Relaxed structures: MoSnO4

Shear strain was applied to MoSnO4 between [010] and [100]. The strain is the decrease of the right angle between them, in hundredths of a radian. Indices refer to the conventional cell of the ordered crystal (Cmmm). On the tetragonal axes of the simpler crystal in which Sn and Mo aren't told apart, [010] is of the type <110> and [100] is of the type <110>. Only the atoms relaxed in the strained cells.

MoSnO4 (Cmmm), +1.2% shear strain between [010] and [100], spin-polarized, relaxed in PBE (VASP):
{"group": "P2/m", "cell": {"a": 4.785, "b": 3.156, "c": 4.843, "beta": 90.87}, "sites": [["Mo", "1a", 0, 0, 0], ["O", "2m", 0.2952, 0, 0.2981], ["O", "2n", 0.1968, 0.5, 0.8066], ["Sn", "1h", 0.5, 0.5, 0.5]]}

MoSnO4 (Cmmm), +2.4% shear strain between [010] and [100], spin-polarized, relaxed in PBE (VASP):
{"group": "P2/m", "cell": {"a": 4.756, "b": 3.156, "c": 4.872, "beta": 90.87}, "sites": [["Mo", "1a", 0, 0, 0], ["O", "2m", 0.2937, 0, 0.2996], ["O", "2n", 0.1985, 0.5, 0.8082], ["Sn", "1h", 0.5, 0.5, 0.5]]}

MoSnO4 (Cmmm), +3.6% shear strain between [010] and [100], spin-polarized, relaxed in PBE (VASP):
{"group": "P2/m", "cell": {"a": 4.728, "b": 3.156, "c": 4.901, "beta": 90.87}, "sites": [["Mo", "1a", 0, 0, 0], ["O", "2m", 0.2924, 0, 0.3008], ["O", "2n", 0.2, 0.5, 0.8097], ["Sn", "1h", 0.5, 0.5, 0.5]]}
